Relaxed structures: Fe4Cu3CdO12

One point defect at a time was put into Fe4Cu3CdO12: O vacancy; Fe vacancy; Cu-on-Fe antisite. The perfect cell has 40 atoms. Its lattice was held, and the atoms relaxed.

Fe4Cu3CdO12 (Im-3), spin-polarized, relaxed in r2SCAN:
{"group": "Im-3", "cell": {"a": 7.235}, "sites": [["Cd", "2a", 0, 0, 0], ["Cu", "6b", 0, 0, 0.5], ["Fe", "8c", 0.25, 0.25, 0.25], ["O", "24g", 0, 0.3058, 0.1795]]}

Fe4Cu3CdO12 (Im-3), spin-polarized, relaxed in PBEsol (doubtful):
{"group": "Im-3", "cell": {"a": 7.101}, "sites": [["Cd", "2a", 0, 0, 0], ["Cu", "6b", 0, 0, 0.5], ["Fe", "8c", 0.25, 0.25, 0.25], ["O", "24g", 0, 0.3058, 0.1801]]}

A neutral O vacancy in Fe4Cu3CdO12 (Im-3), 40-atom cell, spin-polarized, relaxed in r2SCAN:
39
Lattice="0 0 7.2348 -7.2348 0 0 0 -7.2348 0" pbc="T T T"
O -4.991 -5.925 0
Cu -3.651 -3.652 0
Cu -0.04 -3.633 0
O -5.058 -1.316 0
O -2.179 -1.116 0
Cd -7.186 -0.019 0
Cu -3.675 -0.001 0
O -0.081 -5.073 1.252
O -7.218 -2.229 1.299
O -2.338 -3.714 1.357
O -4.934 -3.583 1.408
Fe -5.443 -5.427 1.81
Fe -5.435 -1.822 1.806
Fe -1.809 -1.804 1.798
Fe -1.796 -5.414 1.902
O -1.284 -7.154 2.211
O -5.934 -0.057 2.211
O -3.542 -5.886 2.277
O -3.646 -1.432 2.312
O -5.818 -4.908 3.617
O -1.358 -4.777 3.617
Cu -7.197 -3.558 3.617
Cd -3.628 -3.583 3.617
O -5.802 -2.313 3.617
O -1.388 -2.264 3.617
Cu -7.222 -0.006 3.617
Cu -3.605 -0.036 3.617
O -3.646 -1.432 4.923
O -1.284 -7.154 5.023
O -3.542 -5.886 4.958
O -5.934 -0.057 5.024
Fe -1.796 -5.414 5.332
Fe -5.443 -5.427 5.425
Fe -5.435 -1.822 5.429
Fe -1.809 -1.804 5.437
O -4.934 -3.583 5.827
O -2.338 -3.714 5.878
O -7.218 -2.229 5.936
O -0.081 -5.073 5.983

A neutral O vacancy in Fe4Cu3CdO12 (Im-3), 40-atom cell, spin-polarized, relaxed in PBEsol (doubtful):
39
Lattice="0 0 7.1013 -7.1013 0 0 0 -7.1013 0" pbc="T T T"
Cu -3.476 -7.02 0
O -4.854 -5.771 0
Cu -3.567 -3.582 0
Cu -0.028 -3.567 0
O -4.943 -1.289 0
O -2.081 -1.14 0
Cd -7.069 0 0
O -0.039 -4.972 1.251
O -2.269 -3.583 1.349
O -0.011 -2.193 1.288
O -4.848 -3.558 1.388
Fe -5.345 -5.328 1.774
Fe -1.787 -5.322 1.835
Fe -5.334 -1.78 1.752
Fe -1.774 -1.773 1.774
O -5.826 -7.098 2.155
O -1.284 -7.094 2.163
O -3.548 -5.747 2.246
O -3.547 -1.4 2.261
O -5.718 -4.827 3.551
O -1.343 -4.808 3.551
Cu -7.085 -3.528 3.551
Cd -3.589 -3.521 3.551
O -1.398 -2.272 3.551
O -5.716 -2.248 3.551
Cu -7.098 -0.015 3.551
Cu -3.564 -0.021 3.551
O -3.547 -1.4 4.841
O -5.826 -7.098 4.946
O -1.284 -7.094 4.938
O -3.548 -5.747 4.856
Fe -5.345 -5.328 5.327
Fe -1.787 -5.322 5.267
Fe -5.334 -1.78 5.349
Fe -1.774 -1.773 5.327
O -4.848 -3.558 5.713
O -0.039 -4.972 5.85
O -2.269 -3.583 5.753
O -0.011 -2.193 5.813

A neutral Fe vacancy in Fe4Cu3CdO12 (Im-3), 40-atom cell, spin-polarized, relaxed in r2SCAN:
{"group": "R-3", "cell": {"a": 10.232, "c": 12.531}, "sites": [["Cd", "6c", 0, 0, 0.2144], ["Cu", "18f", 0.0016, 0.5044, 0.75], ["Fe", "3b", 0, 0, 0.5], ["Fe", "9d", 0, 0.5, 0.5], ["Fe", "9e", 0, 0.5, 0], ["O", "18f", 0.0177, 0.1708, 0.4113], ["O", "18f", 0.0248, 0.1841, 0.9095], ["O", "18f", 0.0377, 0.261, 0.7023], ["O", "18f", 0.049, 0.2588, 0.2066]]}

A neutral Fe vacancy in Fe4Cu3CdO12 (Im-3), 40-atom cell, spin-polarized, relaxed in PBEsol (doubtful):
{"group": "R-3", "cell": {"a": 10.043, "c": 12.3}, "sites": [["Cd", "6c", 0, 0, 0.2222], ["Cu", "18f", 0.0025, 0.5036, 0.7493], ["Fe", "3b", 0, 0, 0.5], ["Fe", "9d", 0, 0.5, 0.5], ["Fe", "9e", 0, 0.5, 0], ["O", "18f", 0.0169, 0.1628, 0.4128], ["O", "18f", 0.0245, 0.1796, 0.9104], ["O", "18f", 0.0393, 0.2651, 0.7058], ["O", "18f", 0.0452, 0.2567, 0.2071]]}

A neutral Cu-on-Fe antisite in Fe4Cu3CdO12 (Im-3), 40-atom cell, spin-polarized, relaxed in r2SCAN (doubtful):
{"group": "R-3", "cell": {"a": 10.232, "c": 12.531}, "sites": [["Cd", "6c", 0, 0, 0.2456], ["Cu", "3a", 0, 0, 0], ["Cu", "18f", 0.0004, 0.5025, 0.751], ["Fe", "3b", 0, 0, 0.5], ["Fe", "9d", 0, 0.5, 0.5], ["Fe", "9e", 0, 0.5, 0], ["O", "18f", 0.0178, 0.1667, 0.4096], ["O", "18f", 0.0204, 0.1694, 0.9084], ["O", "18f", 0.0385, 0.2623, 0.7037], ["O", "18f", 0.048, 0.2646, 0.2087]]}

A neutral Cu-on-Fe antisite in Fe4Cu3CdO12 (Im-3), 40-atom cell, spin-polarized, relaxed in PBEsol:
{"group": "R-3", "cell": {"a": 10.043, "c": 12.3}, "sites": [["Cd", "6c", 0, 0, 0.2466], ["Cu", "3a", 0, 0, 0], ["Cu", "18f", 0.0005, 0.4988, 0.2488], ["Fe", "3b", 0, 0, 0.5], ["Fe", "9d", 0, 0.5, 0.5], ["Fe", "9e", 0, 0.5, 0], ["O", "18f", 0.0174, 0.1614, 0.4121], ["O", "18f", 0.0201, 0.1703, 0.9074], ["O", "18f", 0.0409, 0.2656, 0.7062], ["O", "18f", 0.0438, 0.2623, 0.2084]]}
